Relaxed structures: BiGaO3

Biaxial strain was applied to BiGaO3 in the (001) plane. Positive strain is tensile. Indices refer to the conventional cell of the ordered crystal (Cm). On the tetragonal axes of the simpler crystal in which Ga and Bi aren't told apart, (001) is of the type {001}. The atoms and the rest of the lattice relaxed, so that the only stress is the imposed one.

BiGaO3 (Cm), relaxed in AM05 (VASP):
{"group": "Cm", "cell": {"a": 5.23, "b": 5.205, "c": 4.79, "beta": 92.67}, "sites": [["Bi", "2a", 0.0319, 0, 0.0438], ["Ga", "2a", 0.0715, 0.5, 0.4825], ["O", "2a", 0.0949, 0.5, 0.8644], ["O", "4b", 0.321, 0.2516, 0.3402]]}

BiGaO3 (Cm), -1% biaxial strain in the (001) plane, relaxed in HSE06 (VASP):
{"group": "Cm", "cell": {"a": 5.211, "b": 5.179, "c": 4.825, "beta": 92.99}, "sites": [["Bi", "2a", 0.0229, 0, 0.0466], ["Ga", "2a", 0.072, 0.5, 0.4828], ["O", "2a", 0.0988, 0.5, 0.8607], ["O", "4b", 0.3233, 0.2529, 0.3405]]}

BiGaO3 (Cm), -1% biaxial strain in the (001) plane, relaxed in PBEsol (Quantum ESPRESSO):
{"group": "Cm", "cell": {"a": 5.17, "b": 5.149, "c": 4.79, "beta": 91.62}, "sites": [["Bi", "2a", 0.0455, 0, 0.0409], ["Ga", "2a", 0.0702, 0.5, 0.485], ["O", "2a", 0.0855, 0.5, 0.8664], ["O", "4b", 0.3195, 0.2508, 0.3395]]}

BiGaO3 (Cm), -1% biaxial strain in the (001) plane, relaxed in r2SCAN (VASP):
{"group": "Cm", "cell": {"a": 5.207, "b": 5.183, "c": 4.793, "beta": 92.35}, "sites": [["Bi", "2a", 0.0321, 0, 0.0425], ["Ga", "2a", 0.0714, 0.5, 0.4824], ["O", "2a", 0.0932, 0.5, 0.8647], ["O", "4b", 0.3218, 0.252, 0.3408]]}

BiGaO3 (Cm), -1% biaxial strain in the (001) plane, relaxed in AM05 (VASP):
{"group": "Cm", "cell": {"a": 5.178, "b": 5.152, "c": 4.823, "beta": 92.17}, "sites": [["Bi", "2a", 0.0391, 0, 0.0437], ["Ga", "2a", 0.0712, 0.5, 0.485], ["O", "2a", 0.0901, 0.5, 0.864], ["O", "4b", 0.3199, 0.2511, 0.3392]]}

BiGaO3 (Cm), +1% biaxial strain in the (001) plane, relaxed in HSE06 (VASP):
{"group": "Cm", "cell": {"a": 5.316, "b": 5.284, "c": 4.757, "beta": 93.62}, "sites": [["Bi", "2a", 0.0106, 0, 0.0458], ["Ga", "2a", 0.0714, 0.5, 0.4776], ["O", "2a", 0.1048, 0.5, 0.8616], ["O", "4b", 0.3267, 0.2547, 0.3431]]}

BiGaO3 (Cm), +1% biaxial strain in the (001) plane, relaxed in PBEsol (Quantum ESPRESSO):
{"group": "Cm", "cell": {"a": 5.274, "b": 5.253, "c": 4.711, "beta": 92.59}, "sites": [["Bi", "2a", 0.0305, 0, 0.0405], ["Ga", "2a", 0.0707, 0.5, 0.4795], ["O", "2a", 0.0954, 0.5, 0.8679], ["O", "4b", 0.3218, 0.2519, 0.3417]]}

BiGaO3 (Cm), +1% biaxial strain in the (001) plane, relaxed in r2SCAN (VASP):
{"group": "Cm", "cell": {"a": 5.312, "b": 5.288, "c": 4.707, "beta": 92.96}, "sites": [["Bi", "2a", 0.0192, 0, 0.0409], ["Ga", "2a", 0.0709, 0.5, 0.4767], ["O", "2a", 0.1004, 0.5, 0.8667], ["O", "4b", 0.3249, 0.2536, 0.3435]]}

BiGaO3 (Cm), +1% biaxial strain in the (001) plane, relaxed in AM05 (VASP):
{"group": "Cm", "cell": {"a": 5.283, "b": 5.257, "c": 4.754, "beta": 93.06}, "sites": [["Bi", "2a", 0.0257, 0, 0.0437], ["Ga", "2a", 0.0715, 0.5, 0.48], ["O", "2a", 0.0986, 0.5, 0.8649], ["O", "4b", 0.3222, 0.2522, 0.3413]]}

BiGaO3 (Cm), +2% biaxial strain in the (001) plane, relaxed in HSE06 (VASP):
{"group": "Cm", "cell": {"a": 5.369, "b": 5.336, "c": 4.715, "beta": 93.83}, "sites": [["Bi", "2a", 0.0055, 0, 0.0448], ["Ga", "2a", 0.0706, 0.5, 0.4749], ["O", "2a", 0.1071, 0.5, 0.8626], ["O", "4b", 0.3285, 0.2555, 0.3445]]}

BiGaO3 (Cm), +2% biaxial strain in the (001) plane, relaxed in PBEsol (Quantum ESPRESSO):
{"group": "Cm", "cell": {"a": 5.327, "b": 5.305, "c": 4.665, "beta": 92.92}, "sites": [["Bi", "2a", 0.0244, 0, 0.0398], ["Ga", "2a", 0.0705, 0.5, 0.4765], ["O", "2a", 0.0988, 0.5, 0.869], ["O", "4b", 0.3233, 0.2525, 0.343]]}

BiGaO3 (Cm), +2% biaxial strain in the (001) plane, relaxed in r2SCAN (VASP):
{"group": "Cm", "cell": {"a": 5.365, "b": 5.34, "c": 4.659, "beta": 93.12}, "sites": [["Bi", "2a", 0.0136, 0, 0.0395], ["Ga", "2a", 0.07, 0.5, 0.4736], ["O", "2a", 0.1032, 0.5, 0.868], ["O", "4b", 0.3267, 0.2544, 0.3451]]}

BiGaO3 (Cm), +2% biaxial strain in the (001) plane, relaxed in AM05 (VASP):
{"group": "Cm", "cell": {"a": 5.335, "b": 5.309, "c": 4.715, "beta": 93.38}, "sites": [["Bi", "2a", 0.0199, 0, 0.0434], ["Ga", "2a", 0.0712, 0.5, 0.4772], ["O", "2a", 0.1016, 0.5, 0.8657], ["O", "4b", 0.3237, 0.2528, 0.3425]]}

BiGaO3 (Cm), +2% biaxial strain in the (001) plane, other dimensions held, relaxed in HSE06 (VASP):
{"group": "Cm", "cell": {"a": 5.369, "b": 5.336, "c": 4.793, "beta": 93.38}, "sites": [["Bi", "2a", 0.0051, 0, 0.0483], ["Ga", "2a", 0.0707, 0.5, 0.4772], ["O", "2a", 0.1091, 0.5, 0.8586], ["O", "4b", 0.3277, 0.2549, 0.3436]]}

BiGaO3 (Cm), +2% biaxial strain in the (001) plane, other dimensions held, relaxed in PBEsol (Quantum ESPRESSO):
{"group": "Cm", "cell": {"a": 5.327, "b": 5.305, "c": 4.752, "beta": 92.24}, "sites": [["Bi", "2a", 0.0254, 0, 0.044], ["Ga", "2a", 0.07, 0.5, 0.4792], ["O", "2a", 0.1008, 0.5, 0.8645], ["O", "4b", 0.322, 0.2517, 0.3417]]}

BiGaO3 (Cm), +2% biaxial strain in the (001) plane, other dimensions held, relaxed in r2SCAN (VASP):
{"group": "Cm", "cell": {"a": 5.365, "b": 5.34, "c": 4.753, "beta": 92.76}, "sites": [["Bi", "2a", 0.0131, 0, 0.044], ["Ga", "2a", 0.07, 0.5, 0.4764], ["O", "2a", 0.1053, 0.5, 0.8631], ["O", "4b", 0.3259, 0.254, 0.3438]]}

BiGaO3 (Cm), +2% biaxial strain in the (001) plane, other dimensions held, relaxed in AM05 (VASP):
{"group": "Cm", "cell": {"a": 5.335, "b": 5.309, "c": 4.789, "beta": 92.71}, "sites": [["Bi", "2a", 0.0205, 0, 0.0468], ["Ga", "2a", 0.0708, 0.5, 0.4795], ["O", "2a", 0.1038, 0.5, 0.8619], ["O", "4b", 0.3225, 0.2521, 0.3415]]}
